Crystal record: Sc2InGaO6 (P-6m2)

The starting structure is that of ScGaO3 (P6_3/mmc), with 1/2 of the Ga replaced by In in one ordered arrangement.

Method
The geometry is from PBEsol (VASP, 520 eV cutoff) under symmetry constraints. Single-point runs followed with r2SCAN (VASP). Values from the machine-learned potential SevenNet-0 follow a separate relaxation.

Computing times, on virtual CPUs of a shared server
Method | k-points | One run
PBEsol (VASP) | 9×9×2 | 1.9 min on 1 CPU
r2SCAN (VASP) | 9×9×2 | 7.7 min on 1 CPU
SevenNet-0 | n/a | under 1 s on 1 CPU
One run is the wall time to compute the 10-atom cell from scratch, at fixed geometry with those k-points, plus any analysis of its bands, orbitals and charges, which differs between methods.

A machine-learned potential finds that this structure, once disturbed, distorts and gains at least 26 meV per atom.

Structure
data_Sc2InGaO6
_symmetry_space_group_name_H-M 'P-6m2'
_symmetry_Int_Tables_number 187
_cell_length_a 3.412
_cell_length_b 3.412
_cell_length_c 11.868
_cell_angle_alpha 90
_cell_angle_beta 90
_cell_angle_gamma 120
loop_
_atom_site_label
_atom_site_fract_x
_atom_site_fract_y
_atom_site_fract_z
O1 0.6667 0.3333 0.3168
O2 0 0 0.5
O3 0 0 0
O4 0.3333 0.6667 0.1606
Sc1 0 0 0.2367
Ga1 0.3333 0.6667 0
In1 0.6667 0.3333 0.5

Sc has 6 O at 2.17 to 2.19 Å; In has 5 O at 1.97 to 2.17 Å; Ga has 5 O at 1.91 to 1.97 Å.

Stability
At 0 K, SevenNet-0 finds it unstable, with imaginary vibration at the zone centre (down to 115i cm⁻¹).

Properties
Property | Method and value
Band gap (eV) | PBEsol gives 2.33, r2SCAN gives 2.95
Formation energy (eV/atom) | PBEsol gives −2.634, SevenNet-0 gives −2.578
Volume per atom (Å³) | PBEsol gives 11.97, SevenNet-0 gives 12.39
Bulk modulus (GPa) | SevenNet-0 gives 163
Harmonic-mean electron mass (m_e) | PBEsol gives 0.391
Harmonic-mean hole mass (m_e) | PBEsol gives 1.18

In PBEsol the gap is indirect; the valence edge is mainly O p.